Relaxed structures: SrPbTi2O6

In SrPbTi2O6, every Pb atom was replaced by Ca, Sn or Ba. Each began in the structure of SrPbTi2O6, and the atoms and the lattice relaxed within its symmetry.

SrCaTi2O6 (Fm-3m), unstable to distortion according to a learned potential, relaxed in PBE (GPAW):
{"group": "Fm-3m", "cell": {"a": 7.832}, "sites": [["Ca", "4a", 0, 0, 0], ["O", "24d", 0, 0.25, 0.25], ["Sr", "4b", 0, 0, 0.5], ["Ti", "8c", 0.25, 0.25, 0.25]]}

SrSnTi2O6 (Fm-3m), unstable to distortion according to a learned potential, relaxed in PBE (GPAW):
{"group": "Fm-3m", "cell": {"a": 7.89}, "sites": [["O", "24d", 0, 0.25, 0.25], ["Sn", "4a", 0, 0, 0], ["Sr", "4b", 0, 0, 0.5], ["Ti", "8c", 0.25, 0.25, 0.25]]}

SrCaTi2O6 (Fm-3m), held on the lattice of SrPbTi2O6, relaxed in PBE (GPAW):
{"group": "Fm-3m", "cell": {"a": 7.912}, "sites": [["Ca", "4a", 0, 0, 0], ["O", "24d", 0, 0.25, 0.25], ["Sr", "4b", 0, 0, 0.5], ["Ti", "8c", 0.25, 0.25, 0.25]]}
